Relaxed structures: Zn2GaAl3O8

Biaxial strain was applied to Zn2GaAl3O8 in the (100) plane. Positive strain is tensile. Indices refer to the conventional cell of the ordered crystal (Cm). On the hexagonal axes of the simpler crystal in which Al and Ga aren't told apart, (100) is of the type {0001}. The atoms and the rest of the lattice relaxed, so that the only stress is the imposed one.

Zn2GaAl3O8 (Cm), relaxed in PBEsol (VASP):
{"group": "Cm", "cell": {"a": 17.13, "b": 3.091, "c": 5.352, "beta": 95.98}, "sites": [["Al", "2a", 0.3238, 0, 0.1066], ["Al", "2a", 0.4928, 0.5, 0.998], ["Al", "2a", 0.4929, 0, 0.4972], ["Ga", "2a", 0.3217, 0.5, 0.6093], ["O", "2a", 0.0475, 0, 0.3474], ["O", "2a", 0.0482, 0.5, 0.8512], ["O", "2a", 0.2059, 0.5, 0.5695], ["O", "2a", 0.2109, 0, 0.0685], ["O", "2a", 0.3257, 0.5, 0.9513], ["O", "2a", 0.3258, 0, 0.4336], ["O", "2a", 0.4392, 0, 0.1451], ["O", "2a", 0.4415, 0.5, 0.6483], ["Zn", "2a", 0.162, 0, 0.3825], ["Zn", "2a", 0.1623, 0.5, 0.8915]]}

Zn2GaAl3O8 (Cm), +0.8% biaxial strain in the (100) plane, relaxed in PBEsol (VASP):
14
Lattice="-3.1152 0 0.0001 0 -5.395 0.0002 1.5572 0.8988 8.4719" pbc="T T T"
O -1.557 -4.505 0.812
O 0 -1.789 0.803
Zn -1.558 -4.517 2.76
Zn -0.001 -1.774 2.757
O -1.558 -2.703 3.484
O -0.001 0.009 3.564
O -1.558 -4.547 5.514
Ga -1.558 -2.709 5.456
O 0 -1.753 5.515
Al 0 0.007 5.487
O 0 0.007 7.442
O -1.558 -2.703 7.481
Al -1.557 -4.499 8.35
Al 0 -1.795 8.353

Zn2GaAl3O8 (Cm), +1.6% biaxial strain in the (100) plane, relaxed in PBEsol (VASP):
{"group": "Cm", "cell": {"a": 16.948, "b": 3.14, "c": 5.438, "beta": 96.13}, "sites": [["Al", "2a", 0.3239, 0, 0.1067], ["Al", "2a", 0.4928, 0.5, 0.9982], ["Al", "2a", 0.493, 0, 0.4969], ["Ga", "2a", 0.3223, 0.5, 0.6093], ["O", "2a", 0.0472, 0, 0.3473], ["O", "2a", 0.0477, 0.5, 0.8509], ["O", "2a", 0.2053, 0.5, 0.5695], ["O", "2a", 0.2099, 0, 0.0683], ["O", "2a", 0.3253, 0, 0.4332], ["O", "2a", 0.3253, 0.5, 0.9513], ["O", "2a", 0.4393, 0, 0.1451], ["O", "2a", 0.4416, 0.5, 0.6482], ["Zn", "2a", 0.1634, 0, 0.3836], ["Zn", "2a", 0.1635, 0.5, 0.8916]]}

Zn2GaAl3O8 (Cm), +2.4% biaxial strain in the (100) plane, relaxed in PBEsol (VASP):
14
Lattice="-3.1646 0 -0.0001 0 -5.4806 0.0004 1.5827 0.9128 8.3784" pbc="T T T"
O -1.583 -4.576 0.796
O 0 -1.817 0.788
Zn -1.582 -4.587 2.749
Zn 0.001 -1.805 2.749
O -1.582 -2.746 3.434
O 0 0.009 3.509
O -1.582 -4.62 5.448
Ga -1.582 -2.75 5.403
O 0 -1.78 5.447
Al 0 0.006 5.426
O -1.582 -2.747 7.401
O 0 0.007 7.362
Al -1.582 -4.572 8.257
Al 0 -1.822 8.261

Zn2GaAl3O8 (Cm), +2.4% biaxial strain in the (100) plane, other dimensions held, relaxed in PBEsol (VASP):
14
Lattice="-3.1646 0 -0.0001 0 -5.4806 0.0006 1.5826 0.9124 8.5184" pbc="T T T"
O -1.583 -4.576 0.813
O -0.001 -1.817 0.804
Zn -1.582 -4.587 2.787
Zn 0.001 -1.806 2.786
O -1.582 -2.746 3.501
O 0.001 0.008 3.574
O -1.582 -4.62 5.538
Ga -1.582 -2.751 5.492
O 0 -1.781 5.539
Al 0 0.005 5.515
O -1.582 -2.747 7.523
O 0 0.007 7.483
Al -1.582 -4.571 8.396
Al 0 -1.823 8.399
